Relaxed structures: YHBrI

In YHBrI, every Y atom was replaced by Al, La or Lu. Each began in the structure of YHBrI, and the atoms and the lattice relaxed within its symmetry.

YHBrI (P-3m1), relaxed in r2SCAN+D3(BJ) (VASP):
{"group": "P-3m1", "cell": {"a": 3.905, "c": 14.737}, "sites": [["Br", "2d", "1/3", "2/3", 0.8927], ["H", "2d", "1/3", "2/3", 0.2365], ["I", "2d", "1/3", "2/3", 0.6204], ["Y", "2c", 0, 0, 0.234]]}

YHBrI (P-3m1), relaxed in rev-vdW-DF2 (VASP):
{"group": "P-3m1", "cell": {"a": 3.895, "c": 14.656}, "sites": [["Br", "2d", "1/3", "2/3", 0.8933], ["H", "2d", "1/3", "2/3", 0.2374], ["I", "2d", "1/3", "2/3", 0.6188], ["Y", "2c", 0, 0, 0.2346]]}

YHBrI (P-3m1), relaxed in LDA (GPAW):
{"group": "P-3m1", "cell": {"a": 3.825, "c": 14.258}, "sites": [["Br", "2d", "1/3", "2/3", 0.8947], ["H", "2d", "1/3", "2/3", 0.2372], ["I", "2d", "1/3", "2/3", 0.6185], ["Y", "2c", 0, 0, 0.2339]]}

YHBrI (P-3m1), relaxed in HSE06+D3(BJ) (VASP):
{"group": "P-3m1", "cell": {"a": 3.852, "c": 14.272}, "sites": [["Br", "2d", "1/3", "2/3", 0.8949], ["H", "2d", "1/3", "2/3", 0.238], ["I", "2d", "1/3", "2/3", 0.6161], ["Y", "2c", 0, 0, 0.235]]}

YHBrI (P-3m1), relaxed in optB88-vdW (SIESTA):
{"group": "P-3m1", "cell": {"a": 3.907, "c": 14.518}, "sites": [["Br", "2d", "1/3", "2/3", 0.8969], ["H", "2d", "1/3", "2/3", 0.2358], ["I", "2d", "1/3", "2/3", 0.6177], ["Y", "2c", 0, 0, 0.2331]]}

AlHBrI (P-3m1), unstable to distortion according to a learned potential, relaxed in r2SCAN+D3(BJ) (VASP):
{"group": "P-3m1", "cell": {"a": 3.567, "c": 14.638}, "sites": [["Al", "2c", 0, 0, 0.2354], ["Br", "2d", "1/3", "2/3", 0.8867], ["H", "2d", "1/3", "2/3", 0.2384], ["I", "2d", "1/3", "2/3", 0.6254]]}

AlHBrI (P-3m1), unstable to distortion according to a learned potential, relaxed in rev-vdW-DF2 (VASP):
{"group": "P-3m1", "cell": {"a": 3.558, "c": 14.679}, "sites": [["Al", "2c", 0, 0, 0.2338], ["Br", "2d", "1/3", "2/3", 0.8897], ["H", "2d", "1/3", "2/3", 0.2398], ["I", "2d", "1/3", "2/3", 0.62]]}

AlHBrI (P-3m1), unstable to distortion according to a learned potential, relaxed in LDA (GPAW):
{"group": "P-3m1", "cell": {"a": 3.494, "c": 14.399}, "sites": [["Al", "2c", 0, 0, 0.2329], ["Br", "2d", "1/3", "2/3", 0.891], ["H", "2d", "1/3", "2/3", 0.24], ["I", "2d", "1/3", "2/3", 0.6192]]}

AlHBrI (P-3m1), unstable to distortion according to a learned potential, relaxed in HSE06+D3(BJ) (VASP):
{"group": "P-3m1", "cell": {"a": 3.519, "c": 14.237}, "sites": [["Al", "2c", 0, 0, 0.2373], ["Br", "2d", "1/3", "2/3", 0.8871], ["H", "2d", "1/3", "2/3", 0.2402], ["I", "2d", "1/3", "2/3", 0.6217]]}

LaHBrI (P-3m1), relaxed in rev-vdW-DF2 (VASP):
{"group": "P-3m1", "cell": {"a": 4.15, "c": 14.674}, "sites": [["Br", "2d", "1/3", "2/3", 0.8966], ["H", "2d", "1/3", "2/3", 0.2367], ["I", "2d", "1/3", "2/3", 0.6154], ["La", "2c", 0, 0, 0.234]]}

LaHBrI (P-3m1), relaxed in LDA (GPAW):
{"group": "P-3m1", "cell": {"a": 4.087, "c": 14.245}, "sites": [["Br", "2d", "1/3", "2/3", 0.8977], ["H", "2d", "1/3", "2/3", 0.2371], ["I", "2d", "1/3", "2/3", 0.6143], ["La", "2c", 0, 0, 0.2338]]}

LaHBrI (P-3m1), relaxed in HSE06+D3(BJ) (VASP):
{"group": "P-3m1", "cell": {"a": 4.102, "c": 14.249}, "sites": [["Br", "2d", "1/3", "2/3", 0.899], ["H", "2d", "1/3", "2/3", 0.2371], ["I", "2d", "1/3", "2/3", 0.6124], ["La", "2c", 0, 0, 0.2341]]}

LuHBrI (P-3m1), relaxed in rev-vdW-DF2 (VASP):
{"group": "P-3m1", "cell": {"a": 3.813, "c": 14.63}, "sites": [["Br", "2d", "1/3", "2/3", 0.8921], ["H", "2d", "1/3", "2/3", 0.2376], ["I", "2d", "1/3", "2/3", 0.6199], ["Lu", "2c", 0, 0, 0.235]]}

LuHBrI (P-3m1), relaxed in LDA (GPAW):
{"group": "P-3m1", "cell": {"a": 3.738, "c": 14.262}, "sites": [["Br", "2d", "1/3", "2/3", 0.8933], ["H", "2d", "1/3", "2/3", 0.2372], ["I", "2d", "1/3", "2/3", 0.62], ["Lu", "2c", 0, 0, 0.2342]]}

LuHBrI (P-3m1), relaxed in HSE06+D3(BJ) (VASP):
{"group": "P-3m1", "cell": {"a": 3.787, "c": 14.29}, "sites": [["Br", "2d", "1/3", "2/3", 0.8937], ["H", "2d", "1/3", "2/3", 0.2381], ["I", "2d", "1/3", "2/3", 0.6171], ["Lu", "2c", 0, 0, 0.2354]]}

LuHBrI (P-3m1), relaxed in optB88-vdW (SIESTA):
{"group": "P-3m1", "cell": {"a": 3.827, "c": 14.526}, "sites": [["Br", "2d", "1/3", "2/3", 0.8956], ["H", "2d", "1/3", "2/3", 0.2361], ["I", "2d", "1/3", "2/3", 0.6186], ["Lu", "2c", 0, 0, 0.2336]]}

LaHBrI (P-3m1), held on the lattice of YHBrI, relaxed in r2SCAN+D3(BJ) (VASP):
{"group": "P-3m1", "cell": {"a": 3.905, "c": 14.734}, "sites": [["Br", "2d", "1/3", "2/3", 0.9014], ["H", "2d", "1/3", "2/3", 0.2377], ["I", "2d", "1/3", "2/3", 0.611], ["La", "2c", 0, 0, 0.2344]]}

LaHBrI (P-3m1), held on the lattice of YHBrI, relaxed in rev-vdW-DF2 (VASP):
{"group": "P-3m1", "cell": {"a": 3.895, "c": 14.654}, "sites": [["Br", "2d", "1/3", "2/3", 0.9019], ["H", "2d", "1/3", "2/3", 0.2391], ["I", "2d", "1/3", "2/3", 0.6094], ["La", "2c", 0, 0, 0.2351]]}

LaHBrI (P-3m1), held on the lattice of YHBrI, relaxed in LDA (GPAW):
{"group": "P-3m1", "cell": {"a": 3.825, "c": 14.26}, "sites": [["Br", "2d", "1/3", "2/3", 0.9039], ["H", "2d", "1/3", "2/3", 0.2394], ["I", "2d", "1/3", "2/3", 0.6081], ["La", "2c", 0, 0, 0.2347]]}

LaHBrI (P-3m1), held on the lattice of YHBrI, relaxed in HSE06+D3(BJ) (VASP):
{"group": "P-3m1", "cell": {"a": 3.852, "c": 14.273}, "sites": [["Br", "2d", "1/3", "2/3", 0.9035], ["H", "2d", "1/3", "2/3", 0.2396], ["I", "2d", "1/3", "2/3", 0.6071], ["La", "2c", 0, 0, 0.2354]]}
